Zr4GeBi7 (Pm)

This crystal was built from Zr4GeSb7 (Pm) by replacing Sb by Bi.

Method
VASP relaxed the cell in r2SCAN, with PBE PAW potentials (Ge_d, Zr_sv, Bi_d), a 500 eV cutoff, Gaussian smearing of 0.1 eV. That geometry also served for LDA (GPAW). A copy was also relaxed with PBEsol (VASP) and the machine-learned potential PET-MAD-S 1.6.

Computing times, on virtual CPUs of a shared Intel Xeon server
Method | k-points | One run
r2SCAN (VASP) | 4×8×3 | not given
PBEsol (VASP) | 4×8×3 | not given
LDA (GPAW) | 4×8×3 | 3.9 min on 8 CPUs
PET-MAD-S 1.6 | n/a | under 1 s on 1 CPU
One run is the wall time to compute the 12-atom cell from scratch, at fixed geometry with those k-points, plus any analysis of its bands, orbitals and charges, which differs between methods.

The density of states is a broadened average over interpolated bands, and can be 20% or more from the value at the Fermi level itself.

Structure
The crystal is monoclinic (Pm). Its primitive cell in POSCAR format:
Zr4GeBi7
1.0
7.615 0 -0.0178
0 4.1049 0
-0.1075 0 9.9211
Ge Zr Bi
1 4 7
Direct
0.638 0 0.5456
0.2468 0 0.657
0.7363 0 0.8271
0.757 0.5 0.3483
0.2558 0.5 0.1647
0.5576 0 0.1613
0.0655 0 0.3519
0.4376 0.5 0.8407
0.9266 0.5 0.644
0.1314 0 0.9512
0.3894 0.5 0.4615
0.8579 0.5 0.0466

Stability
At 0 K, PET-MAD-S 1.6 finds no imaginary vibration in a supercell of 24 atoms.

Properties
Method | Formation energy (eV/atom) | Volume per atom (Å³) | Bulk modulus (GPa) | Density of states within 0.4 eV of E_F (states/eV per atom)
r2SCAN | −0.347 | 25.84 | n/a | 0.34
PBEsol | −0.367 | 24.99 | n/a | 0.39
PET-MAD-S 1.6 | −0.351 | 25.81 | 76 | n/a
LDA | n/a | n/a | n/a | 0.39

It has no band gap in r2SCAN, and the states at the Fermi level are mainly Zr d and Bi p.